Relaxed structures: TiCo3

In TiCo3, one Ti atom in 8 was replaced by Li, Ni or Ge. All runs used one cell of 32 atoms, in which the atoms and the lattice relaxed.

Li substituting for Ti in TiCo3 (Pm-3m), 1 in 8, spin-polarized, relaxed in r2SCAN (doubtful):
{"group": "Pm-3m", "cell": {"a": 7.169}, "sites": [["Co", "12i", 0, 0.2471, 0.2471], ["Co", "12j", 0.2498, 0.2498, 0.5], ["Li", "1a", 0, 0, 0], ["Ti", "1b", 0.5, 0.5, 0.5], ["Ti", "3c", 0, 0.5, 0.5], ["Ti", "3d", 0, 0, 0.5]]}

Li substituting for Ti in TiCo3 (Pm-3m), 1 in 8, spin-polarized, relaxed in PBEsol:
{"group": "Pm-3m", "cell": {"a": 7.091}, "sites": [["Co", "12i", 0, 0.2458, 0.2458], ["Co", "12j", 0.2496, 0.2496, 0.5], ["Li", "1a", 0, 0, 0], ["Ti", "1b", 0.5, 0.5, 0.5], ["Ti", "3c", 0, 0.5, 0.5], ["Ti", "3d", 0, 0, 0.5]]}

Ni substituting for Ti in TiCo3 (Pm-3m), 1 in 8, spin-polarized, relaxed in r2SCAN (doubtful):
{"group": "Pm-3m", "cell": {"a": 7.155}, "sites": [["Co", "12i", 0, 0.2436, 0.2436], ["Co", "12j", 0.2482, 0.2482, 0.5], ["Ni", "1a", 0, 0, 0], ["Ti", "1b", 0.5, 0.5, 0.5], ["Ti", "3c", 0, 0.5, 0.5], ["Ti", "3d", 0, 0, 0.5]]}

Ni substituting for Ti in TiCo3 (Pm-3m), 1 in 8, spin-polarized, relaxed in PBEsol:
{"group": "Pm-3m", "cell": {"a": 7.09}, "sites": [["Co", "12i", 0, 0.2442, 0.2442], ["Co", "12j", 0.249, 0.249, 0.5], ["Ni", "1a", 0, 0, 0], ["Ti", "1b", 0.5, 0.5, 0.5], ["Ti", "3c", 0, 0.5, 0.5], ["Ti", "3d", 0, 0, 0.5]]}

Ge substituting for Ti in TiCo3 (Pm-3m), 1 in 8, spin-polarized, relaxed in r2SCAN (doubtful):
{"group": "Pm-3m", "cell": {"a": 7.165}, "sites": [["Co", "12i", 0, 0.2479, 0.2479], ["Co", "12j", 0.2496, 0.2496, 0.5], ["Ge", "1a", 0, 0, 0], ["Ti", "1b", 0.5, 0.5, 0.5], ["Ti", "3c", 0, 0.5, 0.5], ["Ti", "3d", 0, 0, 0.5]]}

Ge substituting for Ti in TiCo3 (Pm-3m), 1 in 8, spin-polarized, relaxed in PBEsol:
{"group": "Pm-3m", "cell": {"a": 7.048}, "sites": [["Co", "12i", 0, 0.2481, 0.2481], ["Co", "12j", 0.2496, 0.2496, 0.5], ["Ge", "1a", 0, 0, 0], ["Ti", "1b", 0.5, 0.5, 0.5], ["Ti", "3c", 0, 0.5, 0.5], ["Ti", "3d", 0, 0, 0.5]]}
